SnVF5 (Immm)

The starting structure is a calculated one from the Alexandria database (agm005780867).

Method
r2SCAN: meta-GGA DFT (our DFT code), gave the structure
HSE06: hybrid DFT (our DFT code), at the r2SCAN geometry
PBEsol: plane-wave DFT (our DFT code), relaxed for itself

Computing times, on virtual CPUs of a shared AMD EPYC server
Method | k-points | One run
r2SCAN (our DFT code) | 10×10×10 | 2.1 min on 1 CPU
r2SCAN (VASP) | 10×10×10 | not given
PBEsol (our DFT code) | 10×10×10 | 1.8 min on 1 CPU
r2SCAN (our DFT code, second run) | 10×10×10 | 97 s on 1 CPU
HSE06 (our DFT code) | 10×10×10 | 58 s on 16 CPUs
One run is the wall time to compute the 7-atom cell from scratch, at fixed geometry with those k-points, plus any analysis of its bands, orbitals and charges, which differs between methods.

A machine-learned potential finds that this structure, once disturbed, distorts and gains at least 14 meV per atom. The density of states is a broadened average over interpolated bands, and can be 20% or more from the value at the Fermi level itself. The spins were started parallel.

Structure
The crystal is orthorhombic (Immm). Its primitive cell in POSCAR format:
SnVF5
1.0
-1.9553 3.4494 4.2195
1.9553 -3.4494 4.2195
1.9553 3.4494 -4.2195
F V Sn
5 1 1
Direct
0.5 0 0.5
0.7892 0.5 0.2892
0.2108 0.5 0.7108
0.2766 0.2766 0
0.7234 0.7234 0
0.5 0.5 0
0 0 0

Properties
Property | r2SCAN | HSE06 | PBEsol
Band gap (eV) | 0.50 | 2.62 | 0.00
Formation energy (eV/atom) | −2.826 | n/a | −2.544
Spin moment per atom (μB) | 0.29 | 0.29 | 0.29
Volume per atom (Å³) | 16.26 | n/a | 16.02
Bulk modulus (GPa) | n/a | n/a | 77
Density of states within 0.4 eV of E_F (states/eV per atom) | n/a | n/a | 0.45

In r2SCAN the valence edge is mainly V d and F p; the conduction edge is mainly V d. In VASP, r2SCAN gives a band gap of 0.00 eV. Local-orbital LDA in the program CP2K has no result, as it didn't converge within the allowed steps.

Stability
At 0 K, PBEsol finds no imaginary vibration at the zone centre. In r2SCAN an antiparallel order lies 43 meV per V atom lower and has a gap of 1.06 eV.